Relaxed structures: Ge5C

In Ge5C, one Ge atom in 40 (site 4 of 5) was replaced by Si, As or In. All runs used one cell of 48 atoms, in which the atoms and the lattice relaxed.

Ge5C (P-3m1), relaxed in r2SCAN (our DFT code):
{"group": "P-3m1", "cell": {"a": 3.783, "c": 18.578}, "sites": [["C", "2c", 0, 0, 0.1877], ["Ge", "2c", 0, 0, 0.2949], ["Ge", "2d", "1/3", "2/3", 0.0243], ["Ge", "2d", "1/3", "2/3", 0.156], ["Ge", "2d", "1/3", "2/3", 0.5248], ["Ge", "2d", "1/3", "2/3", 0.6552]]}

Ge5C (P-3m1), relaxed in PBEsol (our DFT code):
{"group": "P-3m1", "cell": {"a": 3.772, "c": 18.605}, "sites": [["C", "2c", 0, 0, 0.187], ["Ge", "2c", 0, 0, 0.2938], ["Ge", "2d", "1/3", "2/3", 0.0246], ["Ge", "2d", "1/3", "2/3", 0.1562], ["Ge", "2d", "1/3", "2/3", 0.525], ["Ge", "2d", "1/3", "2/3", 0.6553]]}

Ge5C (P-3m1), relaxed in r2SCAN+rVV10 (our DFT code):
{"group": "P-3m1", "cell": {"a": 3.769, "c": 18.528}, "sites": [["C", "2c", 0, 0, 0.1874], ["Ge", "2c", 0, 0, 0.2947], ["Ge", "2d", "1/3", "2/3", 0.0244], ["Ge", "2d", "1/3", "2/3", 0.156], ["Ge", "2d", "1/3", "2/3", 0.5249], ["Ge", "2d", "1/3", "2/3", 0.6552]]}

Ge5C (P-3m1), relaxed in HSE06 (our DFT code):
{"group": "P-3m1", "cell": {"a": 3.78, "c": 18.639}, "sites": [["C", "2c", 0, 0, 0.1871], ["Ge", "2c", 0, 0, 0.2937], ["Ge", "2d", "1/3", "2/3", 0.0245], ["Ge", "2d", "1/3", "2/3", 0.1563], ["Ge", "2d", "1/3", "2/3", 0.5252], ["Ge", "2d", "1/3", "2/3", 0.6554]]}

Ge5C (P-3m1), relaxed in LDA (CP2K):
{"group": "P-3m1", "cell": {"a": 3.717, "c": 18.301}, "sites": [["C", "2c", 0, 0, 0.1876], ["Ge", "2c", 0, 0, 0.2946], ["Ge", "2d", "1/3", "2/3", 0.3446], ["Ge", "2d", "1/3", "2/3", 0.4751], ["Ge", "2d", "1/3", "2/3", 0.8441], ["Ge", "2d", "1/3", "2/3", 0.9756]]}

Si substituting for Ge (site 4 of 5) in Ge5C (P-3m1), 1 in 40, relaxed in r2SCAN (our DFT code):
{"group": "P3m1", "cell": {"a": 7.556, "c": 18.563}, "sites": [["C", "1c", "2/3", "1/3", 0.188], ["C", "1c", "2/3", "1/3", 0.8121], ["C", "3d", 0.1663, 0.3326, 0.8119], ["C", "3d", 0.1667, 0.3333, 0.1877], ["Ge", "1a", 0, 0, 0.0242], ["Ge", "1a", 0, 0, 0.156], ["Ge", "1a", 0, 0, 0.5273], ["Ge", "1b", "1/3", "2/3", 0.3449], ["Ge", "1b", "1/3", "2/3", 0.4753], ["Ge", "1b", "1/3", "2/3", 0.8432], ["Ge", "1b", "1/3", "2/3", 0.9752], ["Ge", "1c", "2/3", "1/3", 0.2954], ["Ge", "1c", "2/3", "1/3", 0.7049], ["Ge", "3d", 0.0001, 0.5, 0.1561], ["Ge", "3d", 0.0001, 0.5001, 0.0242], ["Ge", "3d", 0.0003, 0.5001, 0.6552], ["Ge", "3d", 0.1648, 0.3296, 0.7044], ["Ge", "3d", 0.1667, 0.3333, 0.2948], ["Ge", "3d", 0.332, 0.166, 0.4757], ["Ge", "3d", 0.3327, 0.1663, 0.3452], ["Ge", "3d", 0.3331, 0.1665, 0.8437], ["Ge", "3d", 0.3334, 0.1667, 0.9755], ["Ge", "3d", 0.5001, 0.0002, 0.5248], ["Si", "1a", 0, 0, 0.6559]]}

Si substituting for Ge (site 4 of 5) in Ge5C (P-3m1), 1 in 40, relaxed in PBEsol (our DFT code):
{"group": "P3m1", "cell": {"a": 7.537, "c": 18.579}, "sites": [["C", "1c", "2/3", "1/3", 0.1874], ["C", "1c", "2/3", "1/3", 0.8128], ["C", "3d", 0.1659, 0.3317, 0.8124], ["C", "3d", 0.1671, 0.3342, 0.1871], ["Ge", "1a", 0, 0, 0.0246], ["Ge", "1a", 0, 0, 0.1562], ["Ge", "1a", 0, 0, 0.5277], ["Ge", "1b", "1/3", "2/3", 0.345], ["Ge", "1b", "1/3", "2/3", 0.4752], ["Ge", "1b", "1/3", "2/3", 0.8429], ["Ge", "1b", "1/3", "2/3", 0.9747], ["Ge", "1c", "2/3", "1/3", 0.2946], ["Ge", "1c", "2/3", "1/3", 0.7058], ["Ge", "3d", 0.0002, 0.5001, 0.0244], ["Ge", "3d", 0.0002, 0.5001, 0.6553], ["Ge", "3d", 0.0007, 0.5004, 0.1562], ["Ge", "3d", 0.1647, 0.3293, 0.7052], ["Ge", "3d", 0.1668, 0.3336, 0.294], ["Ge", "3d", 0.3318, 0.1659, 0.4754], ["Ge", "3d", 0.3324, 0.1662, 0.8436], ["Ge", "3d", 0.3326, 0.1663, 0.3451], ["Ge", "3d", 0.3333, 0.1666, 0.9752], ["Ge", "3d", 0.5002, 0.0004, 0.5251], ["Si", "1a", 0, 0, 0.656]]}

Si substituting for Ge (site 4 of 5) in Ge5C (P-3m1), 1 in 40, relaxed in r2SCAN+rVV10 (our DFT code):
{"group": "P3m1", "cell": {"a": 7.529, "c": 18.518}, "sites": [["C", "1c", "2/3", "1/3", 0.1878], ["C", "1c", "2/3", "1/3", 0.8123], ["C", "3d", 0.1663, 0.3327, 0.8121], ["C", "3d", 0.1667, 0.3333, 0.1874], ["Ge", "1a", 0, 0, 0.0243], ["Ge", "1a", 0, 0, 0.1559], ["Ge", "1a", 0, 0, 0.5274], ["Ge", "1b", "1/3", "2/3", 0.3449], ["Ge", "1b", "1/3", "2/3", 0.4752], ["Ge", "1b", "1/3", "2/3", 0.8432], ["Ge", "1b", "1/3", "2/3", 0.9751], ["Ge", "1c", "2/3", "1/3", 0.2953], ["Ge", "1c", "2/3", "1/3", 0.705], ["Ge", "3d", 0.0001, 0.5, 0.156], ["Ge", "3d", 0.0001, 0.5001, 0.0243], ["Ge", "3d", 0.0003, 0.5002, 0.6551], ["Ge", "3d", 0.1648, 0.3297, 0.7046], ["Ge", "3d", 0.1667, 0.3333, 0.2947], ["Ge", "3d", 0.332, 0.166, 0.4756], ["Ge", "3d", 0.3327, 0.1663, 0.3453], ["Ge", "3d", 0.3331, 0.1666, 0.8438], ["Ge", "3d", 0.3334, 0.1667, 0.9754], ["Ge", "3d", 0.5001, 0.0002, 0.5249], ["Si", "1a", 0, 0, 0.6559]]}

Si substituting for Ge (site 4 of 5) in Ge5C (P-3m1), 1 in 40, relaxed in HSE06 (our DFT code):
{"group": "P3m1", "cell": {"a": 7.549, "c": 18.621}, "sites": [["C", "1c", "2/3", "1/3", 0.1875], ["C", "1c", "2/3", "1/3", 0.8127], ["C", "3d", 0.1662, 0.3324, 0.8123], ["C", "3d", 0.1667, 0.3334, 0.1871], ["Ge", "1a", 0, 0, 0.0244], ["Ge", "1a", 0, 0, 0.1562], ["Ge", "1a", 0, 0, 0.5278], ["Ge", "1b", "1/3", "2/3", 0.3448], ["Ge", "1b", "1/3", "2/3", 0.4749], ["Ge", "1b", "1/3", "2/3", 0.8429], ["Ge", "1b", "1/3", "2/3", 0.9749], ["Ge", "1c", "2/3", "1/3", 0.2942], ["Ge", "1c", "2/3", "1/3", 0.706], ["Ge", "3d", 0.0001, 0.5, 0.1562], ["Ge", "3d", 0.0002, 0.5001, 0.0244], ["Ge", "3d", 0.0003, 0.5002, 0.6554], ["Ge", "3d", 0.1647, 0.3294, 0.7055], ["Ge", "3d", 0.1667, 0.3333, 0.2937], ["Ge", "3d", 0.3318, 0.1659, 0.4753], ["Ge", "3d", 0.3327, 0.1663, 0.3451], ["Ge", "3d", 0.3329, 0.1665, 0.8435], ["Ge", "3d", 0.3333, 0.1667, 0.9753], ["Ge", "3d", 0.5001, 0.0003, 0.5253], ["Si", "1a", 0, 0, 0.6562]]}

Si substituting for Ge (site 4 of 5) in Ge5C (P-3m1), 1 in 40, relaxed in LDA (CP2K):
{"group": "P3m1", "cell": {"a": 7.427, "c": 18.289}, "sites": [["C", "1c", "2/3", "1/3", 0.1878], ["C", "1c", "2/3", "1/3", 0.8123], ["C", "3d", 0.1664, 0.3328, 0.8121], ["C", "3d", 0.1667, 0.3333, 0.1875], ["Ge", "1a", 0, 0, 0.0243], ["Ge", "1a", 0, 0, 0.1558], ["Ge", "1a", 0, 0, 0.5271], ["Ge", "1b", "1/3", "2/3", 0.3447], ["Ge", "1b", "1/3", "2/3", 0.4752], ["Ge", "1b", "1/3", "2/3", 0.8435], ["Ge", "1b", "1/3", "2/3", 0.9752], ["Ge", "1c", "2/3", "1/3", 0.2951], ["Ge", "1c", "2/3", "1/3", 0.7052], ["Ge", "3d", 0, 0.5, 0.1559], ["Ge", "3d", 0.0001, 0.5001, 0.0243], ["Ge", "3d", 0.0002, 0.5001, 0.6553], ["Ge", "3d", 0.1651, 0.3303, 0.7049], ["Ge", "3d", 0.1667, 0.3333, 0.2945], ["Ge", "3d", 0.3321, 0.1661, 0.4755], ["Ge", "3d", 0.3327, 0.1664, 0.345], ["Ge", "3d", 0.3331, 0.1666, 0.8439], ["Ge", "3d", 0.3334, 0.1667, 0.9754], ["Ge", "3d", 0.5001, 0.0002, 0.5249], ["Si", "1a", 0, 0, 0.656]]}

As substituting for Ge (site 4 of 5) in Ge5C (P-3m1), 1 in 40, relaxed in r2SCAN (our DFT code):
{"group": "P3m1", "cell": {"a": 7.585, "c": 18.583}, "sites": [["As", "1a", 0, 0, 0.6547], ["C", "1c", "2/3", "1/3", 0.1878], ["C", "1c", "2/3", "1/3", 0.8131], ["C", "3d", 0.1647, 0.3294, 0.8126], ["C", "3d", 0.1661, 0.3322, 0.1877], ["Ge", "1a", 0, 0, 0.0246], ["Ge", "1a", 0, 0, 0.1565], ["Ge", "1a", 0, 0, 0.5211], ["Ge", "1b", "1/3", "2/3", 0.3437], ["Ge", "1b", "1/3", "2/3", 0.4743], ["Ge", "1b", "1/3", "2/3", 0.8441], ["Ge", "1b", "1/3", "2/3", 0.9762], ["Ge", "1c", "2/3", "1/3", 0.295], ["Ge", "1c", "2/3", "1/3", 0.7066], ["Ge", "3d", 0.0016, 0.5008, 0.5241], ["Ge", "3d", 0.1666, 0.3332, 0.2949], ["Ge", "3d", 0.1702, 0.3403, 0.7064], ["Ge", "3d", 0.333, 0.1665, 0.3441], ["Ge", "3d", 0.333, 0.1665, 0.9761], ["Ge", "3d", 0.3335, 0.1667, 0.8445], ["Ge", "3d", 0.3366, 0.1683, 0.475], ["Ge", "3d", 0.5002, 0.0003, 0.0244], ["Ge", "3d", 0.5002, 0.0003, 0.1565], ["Ge", "3d", 0.502, 0.0039, 0.6545]]}

As substituting for Ge (site 4 of 5) in Ge5C (P-3m1), 1 in 40, relaxed in PBEsol (our DFT code):
{"group": "P3m1", "cell": {"a": 7.558, "c": 18.613}, "sites": [["As", "1a", 0, 0, 0.6555], ["C", "1c", "2/3", "1/3", 0.1868], ["C", "1c", "2/3", "1/3", 0.8143], ["C", "3d", 0.1639, 0.3277, 0.8134], ["C", "3d", 0.1662, 0.3324, 0.1868], ["Ge", "1a", 0, 0, 0.0254], ["Ge", "1a", 0, 0, 0.1568], ["Ge", "1a", 0, 0, 0.5225], ["Ge", "1b", "1/3", "2/3", 0.344], ["Ge", "1b", "1/3", "2/3", 0.474], ["Ge", "1b", "1/3", "2/3", 0.8427], ["Ge", "1b", "1/3", "2/3", 0.9751], ["Ge", "1c", "2/3", "1/3", 0.2935], ["Ge", "1c", "2/3", "1/3", 0.7081], ["Ge", "3d", 0.0014, 0.5007, 0.5249], ["Ge", "3d", 0.1666, 0.3331, 0.2934], ["Ge", "3d", 0.1709, 0.3418, 0.7075], ["Ge", "3d", 0.3307, 0.1654, 0.8442], ["Ge", "3d", 0.3323, 0.1662, 0.9756], ["Ge", "3d", 0.333, 0.1665, 0.3444], ["Ge", "3d", 0.3362, 0.1681, 0.4747], ["Ge", "3d", 0.5001, 0.0002, 0.0243], ["Ge", "3d", 0.5001, 0.0003, 0.1561], ["Ge", "3d", 0.5022, 0.0043, 0.655]]}

As substituting for Ge (site 4 of 5) in Ge5C (P-3m1), 1 in 40, relaxed in r2SCAN+rVV10 (our DFT code):
{"group": "P3m1", "cell": {"a": 7.557, "c": 18.527}, "sites": [["As", "1a", 0, 0, 0.6548], ["C", "1c", "2/3", "1/3", 0.1875], ["C", "1c", "2/3", "1/3", 0.8135], ["C", "3d", 0.1649, 0.3298, 0.8129], ["C", "3d", 0.1663, 0.3326, 0.1874], ["Ge", "1a", 0, 0, 0.0247], ["Ge", "1a", 0, 0, 0.1564], ["Ge", "1a", 0, 0, 0.5213], ["Ge", "1b", "1/3", "2/3", 0.3437], ["Ge", "1b", "1/3", "2/3", 0.4742], ["Ge", "1b", "1/3", "2/3", 0.844], ["Ge", "1b", "1/3", "2/3", 0.976], ["Ge", "1c", "2/3", "1/3", 0.2948], ["Ge", "1c", "2/3", "1/3", 0.7068], ["Ge", "3d", 0.0016, 0.5008, 0.5242], ["Ge", "3d", 0.1666, 0.3332, 0.2947], ["Ge", "3d", 0.1702, 0.3404, 0.7065], ["Ge", "3d", 0.333, 0.1665, 0.3442], ["Ge", "3d", 0.3331, 0.1666, 0.976], ["Ge", "3d", 0.3339, 0.1669, 0.8445], ["Ge", "3d", 0.3365, 0.1683, 0.4749], ["Ge", "3d", 0.5, 0, 0.1564], ["Ge", "3d", 0.5001, 0.0002, 0.0245], ["Ge", "3d", 0.502, 0.0039, 0.6545]]}

As substituting for Ge (site 4 of 5) in Ge5C (P-3m1), 1 in 40, relaxed in LDA (CP2K):
{"group": "P3m1", "cell": {"a": 7.45, "c": 18.294}, "sites": [["As", "1a", 0, 0, 0.6548], ["C", "1c", "2/3", "1/3", 0.1872], ["C", "1c", "2/3", "1/3", 0.8137], ["C", "3d", 0.1629, 0.3258, 0.8128], ["C", "3d", 0.167, 0.334, 0.1876], ["Ge", "1a", 0, 0, 0.0253], ["Ge", "1a", 0, 0, 0.1567], ["Ge", "1a", 0, 0, 0.5207], ["Ge", "1b", "1/3", "2/3", 0.3439], ["Ge", "1b", "1/3", "2/3", 0.4745], ["Ge", "1b", "1/3", "2/3", 0.8434], ["Ge", "1b", "1/3", "2/3", 0.9757], ["Ge", "1c", "2/3", "1/3", 0.2943], ["Ge", "1c", "2/3", "1/3", 0.7073], ["Ge", "3d", 0.001, 0.5005, 0.1559], ["Ge", "3d", 0.0013, 0.5006, 0.5244], ["Ge", "3d", 0.1667, 0.3335, 0.2947], ["Ge", "3d", 0.171, 0.3421, 0.7068], ["Ge", "3d", 0.3298, 0.1649, 0.8447], ["Ge", "3d", 0.3322, 0.1661, 0.9761], ["Ge", "3d", 0.3333, 0.1667, 0.3439], ["Ge", "3d", 0.3368, 0.1684, 0.4748], ["Ge", "3d", 0.5001, 0.0002, 0.0242], ["Ge", "3d", 0.5022, 0.0045, 0.655]]}

In substituting for Ge (site 4 of 5) in Ge5C (P-3m1), 1 in 40, relaxed in r2SCAN (our DFT code) (doubtful: the k-mesh, or the interpolation on it, may be too coarse):
{"group": "P3m1", "cell": {"a": 7.566, "c": 18.783}, "sites": [["C", "1c", "2/3", "1/3", 0.1858], ["C", "1c", "2/3", "1/3", 0.813], ["C", "3d", 0.1656, 0.3312, 0.1877], ["C", "3d", 0.1721, 0.3442, 0.8158], ["Ge", "1a", 0, 0, 0.0248], ["Ge", "1a", 0, 0, 0.1562], ["Ge", "1a", 0, 0, 0.5131], ["Ge", "1b", "1/3", "2/3", 0.3438], ["Ge", "1b", "1/3", "2/3", 0.4739], ["Ge", "1b", "1/3", "2/3", 0.8493], ["Ge", "1b", "1/3", "2/3", 0.9787], ["Ge", "1c", "2/3", "1/3", 0.2911], ["Ge", "1c", "2/3", "1/3", 0.7069], ["Ge", "3d", 0.0003, 0.5001, 0.5238], ["Ge", "3d", 0.1665, 0.3329, 0.2939], ["Ge", "3d", 0.1719, 0.3438, 0.7116], ["Ge", "3d", 0.3344, 0.1672, 0.977], ["Ge", "3d", 0.3369, 0.1684, 0.3421], ["Ge", "3d", 0.3386, 0.1693, 0.4711], ["Ge", "3d", 0.3398, 0.1699, 0.8462], ["Ge", "3d", 0.5002, 0.0004, 0.6543], ["Ge", "3d", 0.5002, 0.0004, 0.0259], ["Ge", "3d", 0.501, 0.0019, 0.1561], ["In", "1a", 0, 0, 0.6465]]}

In substituting for Ge (site 4 of 5) in Ge5C (P-3m1), 1 in 40, relaxed in PBEsol (our DFT code) (doubtful: the k-mesh, or the interpolation on it, may be too coarse):
{"group": "P3m1", "cell": {"a": 7.534, "c": 18.843}, "sites": [["C", "1c", "2/3", "1/3", 0.1845], ["C", "1c", "2/3", "1/3", 0.814], ["C", "3d", 0.1674, 0.3348, 0.187], ["C", "3d", 0.1699, 0.3397, 0.8166], ["Ge", "1a", 0, 0, 0.0255], ["Ge", "1a", 0, 0, 0.1564], ["Ge", "1a", 0, 0, 0.5123], ["Ge", "1b", "1/3", "2/3", 0.3448], ["Ge", "1b", "1/3", "2/3", 0.4742], ["Ge", "1b", "1/3", "2/3", 0.8486], ["Ge", "1b", "1/3", "2/3", 0.9777], ["Ge", "1c", "2/3", "1/3", 0.289], ["Ge", "1c", "2/3", "1/3", 0.7085], ["Ge", "3d", 0.0001, 0.5001, 0.525], ["Ge", "3d", 0.0007, 0.5003, 0.156], ["Ge", "3d", 0.167, 0.334, 0.2925], ["Ge", "3d", 0.1706, 0.3413, 0.7126], ["Ge", "3d", 0.334, 0.167, 0.9766], ["Ge", "3d", 0.3368, 0.1684, 0.8462], ["Ge", "3d", 0.3375, 0.1688, 0.3421], ["Ge", "3d", 0.3402, 0.1701, 0.4706], ["Ge", "3d", 0.5, 0, 0.026], ["Ge", "3d", 0.5003, 0.0006, 0.6551], ["In", "1a", 0, 0, 0.6453]]}

In substituting for Ge (site 4 of 5) in Ge5C (P-3m1), 1 in 40, relaxed in r2SCAN+rVV10 (our DFT code) (doubtful: the k-mesh, or the interpolation on it, may be too coarse):
{"group": "P3m1", "cell": {"a": 7.537, "c": 18.733}, "sites": [["C", "1c", "2/3", "1/3", 0.1855], ["C", "1c", "2/3", "1/3", 0.8132], ["C", "3d", 0.1656, 0.3312, 0.1875], ["C", "3d", 0.1718, 0.3436, 0.8161], ["Ge", "1a", 0, 0, 0.0249], ["Ge", "1a", 0, 0, 0.1561], ["Ge", "1a", 0, 0, 0.5129], ["Ge", "1b", "1/3", "2/3", 0.3438], ["Ge", "1b", "1/3", "2/3", 0.4738], ["Ge", "1b", "1/3", "2/3", 0.8495], ["Ge", "1b", "1/3", "2/3", 0.9787], ["Ge", "1c", "2/3", "1/3", 0.2909], ["Ge", "1c", "2/3", "1/3", 0.707], ["Ge", "3d", 0.0004, 0.5002, 0.524], ["Ge", "3d", 0.1665, 0.3329, 0.2939], ["Ge", "3d", 0.1716, 0.3433, 0.7117], ["Ge", "3d", 0.3344, 0.1672, 0.9768], ["Ge", "3d", 0.337, 0.1685, 0.3422], ["Ge", "3d", 0.339, 0.1695, 0.471], ["Ge", "3d", 0.3394, 0.1697, 0.8462], ["Ge", "3d", 0.5002, 0.0003, 0.6543], ["Ge", "3d", 0.5003, 0.0005, 0.026], ["Ge", "3d", 0.5009, 0.0019, 0.1561], ["In", "1a", 0, 0, 0.6462]]}

In substituting for Ge (site 4 of 5) in Ge5C (P-3m1), 1 in 40, relaxed in LDA (CP2K) (doubtful: the k-mesh, or the interpolation on it, may be too coarse):
{"group": "P3m1", "cell": {"a": 7.433, "c": 18.506}, "sites": [["C", "1c", "2/3", "1/3", 0.1855], ["C", "1c", "2/3", "1/3", 0.8133], ["C", "3d", 0.1656, 0.3311, 0.1876], ["C", "3d", 0.1717, 0.3433, 0.8161], ["Ge", "1a", 0, 0, 0.025], ["Ge", "1a", 0, 0, 0.1561], ["Ge", "1a", 0, 0, 0.5121], ["Ge", "1b", "1/3", "2/3", 0.3438], ["Ge", "1b", "1/3", "2/3", 0.4739], ["Ge", "1b", "1/3", "2/3", 0.8496], ["Ge", "1b", "1/3", "2/3", 0.9786], ["Ge", "1c", "2/3", "1/3", 0.2905], ["Ge", "1c", "2/3", "1/3", 0.7073], ["Ge", "3d", 0.0005, 0.5002, 0.5241], ["Ge", "3d", 0.1665, 0.333, 0.2937], ["Ge", "3d", 0.1714, 0.3428, 0.7119], ["Ge", "3d", 0.3344, 0.1672, 0.977], ["Ge", "3d", 0.3372, 0.1686, 0.3419], ["Ge", "3d", 0.3388, 0.1694, 0.8464], ["Ge", "3d", 0.3395, 0.1697, 0.4709], ["Ge", "3d", 0.5002, 0.0004, 0.026], ["Ge", "3d", 0.5002, 0.0004, 0.6548], ["Ge", "3d", 0.5009, 0.0018, 0.156], ["In", "1a", 0, 0, 0.6458]]}
